Relaxed structures: MgYCu4

In MgYCu4, every Mg atom was replaced by Li, Ca or Cd. Each began in the structure of MgYCu4, and the atoms and the lattice relaxed within its symmetry.

MgYCu4 (F-43m), relaxed in PBEsol (VASP):
{"group": "F-43m", "cell": {"a": 7.127}, "sites": [["Cu", "16e", 0.1238, 0.1238, 0.6238], ["Mg", "4c", 0.25, 0.25, 0.25], ["Y", "4a", 0, 0, 0]]}

MgYCu4 (F-43m), relaxed in LDA (Quantum ESPRESSO):
{"group": "F-43m", "cell": {"a": 7.017}, "sites": [["Cu", "16e", 0.1238, 0.1238, 0.6238], ["Mg", "4c", 0.25, 0.25, 0.25], ["Y", "4a", 0, 0, 0]]}

MgYCu4 (F-43m), relaxed in MS-PBEl (VASP):
{"group": "F-43m", "cell": {"a": 7.182}, "sites": [["Cu", "16e", 0.1236, 0.1236, 0.6236], ["Mg", "4c", 0.25, 0.25, 0.25], ["Y", "4a", 0, 0, 0]]}

MgYCu4 (F-43m), relaxed in HSE06 (VASP):
{"group": "F-43m", "cell": {"a": 7.248}, "sites": [["Cu", "16e", 0.1237, 0.1237, 0.6237], ["Mg", "4c", 0.25, 0.25, 0.25], ["Y", "4a", 0, 0, 0]]}

LiYCu4 (F-43m), relaxed in MS-PBEl (VASP):
{"group": "F-43m", "cell": {"a": 7.1}, "sites": [["Cu", "16e", 0.1234, 0.1234, 0.6234], ["Li", "4c", 0.25, 0.25, 0.25], ["Y", "4a", 0, 0, 0]]}

CaYCu4 (F-43m), relaxed in PBEsol (VASP):
{"group": "F-43m", "cell": {"a": 7.346}, "sites": [["Ca", "4c", 0.25, 0.25, 0.25], ["Cu", "16e", 0.1246, 0.1246, 0.6246], ["Y", "4a", 0, 0, 0]]}

CaYCu4 (F-43m), relaxed in MS-PBEl (VASP):
{"group": "F-43m", "cell": {"a": 7.43}, "sites": [["Ca", "4c", 0.25, 0.25, 0.25], ["Cu", "16e", 0.1247, 0.1247, 0.6247], ["Y", "4a", 0, 0, 0]]}

CdYCu4 (F-43m), relaxed in LDA (Quantum ESPRESSO):
{"group": "F-43m", "cell": {"a": 7.001}, "sites": [["Cd", "4c", 0.25, 0.25, 0.25], ["Cu", "16e", 0.1241, 0.1241, 0.6241], ["Y", "4a", 0, 0, 0]]}

CdYCu4 (F-43m), relaxed in MS-PBEl (VASP):
{"group": "F-43m", "cell": {"a": 7.163}, "sites": [["Cd", "4c", 0.25, 0.25, 0.25], ["Cu", "16e", 0.1239, 0.1239, 0.6239], ["Y", "4a", 0, 0, 0]]}

CdYCu4 (F-43m), relaxed in r2SCAN (VASP):
{"group": "F-43m", "cell": {"a": 7.164}, "sites": [["Cd", "4c", 0.25, 0.25, 0.25], ["Cu", "16e", 0.124, 0.124, 0.624], ["Y", "4a", 0, 0, 0]]}

CdYCu4 (F-43m), relaxed in HSE06 (VASP):
{"group": "F-43m", "cell": {"a": 7.232}, "sites": [["Cd", "4c", 0.25, 0.25, 0.25], ["Cu", "16e", 0.124, 0.124, 0.624], ["Y", "4a", 0, 0, 0]]}
